Triclinic CdHgC4N4SeS3 from first principles

This crystal was modelled from CdHgC4N4Se4 (I-4) by replacing 75% of the Se by S in an ordered pattern. Relaxed with PBEsol (VASP) in place of PBEsol (our DFT code), this cell has proportions that differ by 2%, so its geometry is uncertain.

We optimised the atoms and lattice with plane-wave r2SCAN in our DFT code. We then ran the hybrid HSE06 (our DFT code) on the result. For comparison we relaxed it with PBEsol (our DFT code).

Computing times, on virtual CPUs of a shared AMD EPYC server
Method | k-points | One run
r2SCAN (our DFT code) | 5×5×5 | 2.2 min on 2 CPUs
PBEsol (our DFT code) | 5×5×5 | 2.5 min on 1 CPU
r2SCAN+D3(BJ)-ATM (our DFT code) | 5×5×5 | 2.8 min on 1 CPU
HSE06 (our DFT code) | 3×3×3 | 74 s on 2 CPUs
One run is the wall time to compute the 14-atom cell from scratch, at fixed geometry with those k-points, plus any analysis of its bands, orbitals and charges, which differs between methods.

Spin-orbit coupling is left out of the properties listed below, though the crystal holds Hg. The formation energy's elemental references include diamond-cubic C and the S8 molecule.

Band gap (eV): r2SCAN gives 2.75, HSE06 gives 3.48, PBEsol gives 2.53
Formation energy (eV/atom): r2SCAN gives 0.133, PBEsol gives 0.229
Volume per atom (Å³): r2SCAN gives 21.14, PBEsol gives 22.09
Mean static permittivity: r2SCAN gives 6.5, PBEsol gives 5.7
Bulk modulus (GPa): PBEsol gives 4
Harmonic-mean electron mass (m_e): r2SCAN gives 1.483, PBEsol gives 1.584

In r2SCAN the valence edge is mainly Se p and S p.

At 0 K, r2SCAN finds no imaginary vibration at the zone centre. In r2SCAN it is unstable against its elements.

The crystal is triclinic, P1 (No. 1), with a = 4.345 Å, b = 8.508 Å, c = 8.549 Å, α = 86.5°, β = 75.6°, γ = 75.2°. Its sites are C (0.397, 0.820, 0.654), (0.789, 0.345, 0.816), (0.870, 0.185, 0.344), (0.949, 0.648, 0.190); N (0.366, 0.704, 0.600), (0.933, 0.399, 0.700), (0.667, 0.299, 0.400), (0.036, 0.597, 0.305); S (0.447, 0.983, 0.727), (0.576, 0.276, 0.978), (0.160, 0.026, 0.268); Se (0.811, 0.721, 0.011); Cd (0.258, 0.499, 0.506); Hg (0.991, 0.998, 0.000).